Computed properties of Tl3TeCl (C2/m)

Tl3TeCl was derived from Tl3SCl (C2/m) by replacing S by Te.

How was it computed?
The geometry is from r2SCAN+rVV10 (our DFT code, 500 eV cutoff) under symmetry constraints. Single-point runs followed with the hybrid HSE06 (our DFT code) and the hybrid HISS+SOC (our DFT code). Values from rVV10 (our DFT code) follow a separate relaxation.

Computing times, on virtual CPUs of a shared AMD EPYC server
Method | k-points | One run
r2SCAN+rVV10 (our DFT code) | 6×6×2 | 38 s on 2 CPUs
rVV10 (our DFT code) | 6×6×2 | 52 s on 1 CPU
rMGGAC (VASP) | 6×6×2 | not given
r2SCAN (our DFT code) | 6×6×2 | 49 s on 1 CPU
HSE06 (our DFT code) | 4×4×1 | 63 s on 1 CPU
HISS+SOC (our DFT code) | 4×4×1 | 2.4 min on 4 CPUs
One run is the wall time to compute the 10-atom cell from scratch, at fixed geometry with those k-points, plus any analysis of its bands, orbitals and charges, which differs between methods.

HISS is a doubly range-separated hybrid on PBE, with exact exchange only at middle range.

Where are the atoms?
The crystal is monoclinic (C2/m). Its primitive cell in extended XYZ format, in Å:
10
Lattice="6.0507 -2.2013 -0.1454 6.0507 2.2013 -0.1454 -2.1692 0 12.9086" pbc="T T T"
Te 1.22 0 10.791
Te 8.713 0 1.826
Cl 3.277 0 7.351
Cl 6.655 0 5.267
Tl 0.493 0 2.991
Tl 9.439 0 9.627
Tl 0.241 0 7.578
Tl 9.691 0 5.04
Tl 4.606 0 0.832
Tl 5.326 0 11.786

What does the calculation predict?
Property | Method and value
Band gap (eV) | r2SCAN+rVV10 gives 0.62, HSE06 gives 0.87, rVV10 gives 0.24, HISS+SOC gives 0.75
Formation energy (eV/atom) | r2SCAN+rVV10 gives −0.601, rVV10 gives −0.552
Volume per atom (Å³) | r2SCAN+rVV10 gives 34.25, rVV10 gives 35.75
Bulk modulus (GPa) | rVV10 gives 21
Harmonic-mean electron mass (m_e) | r2SCAN+rVV10 gives 0.487
Harmonic-mean hole mass (m_e) | r2SCAN+rVV10 gives 0.86
Shear modulus (GPa) | rVV10 gives 3
Highest TO phonon at Γ (cm⁻¹) | r2SCAN+rVV10 gives 136, rVV10 gives 128

In r2SCAN+rVV10 the gap is indirect; the valence edge is mainly Te p.

What is known of its stability?
At 0 K, r2SCAN+rVV10 finds no imaginary vibration at the zone centre.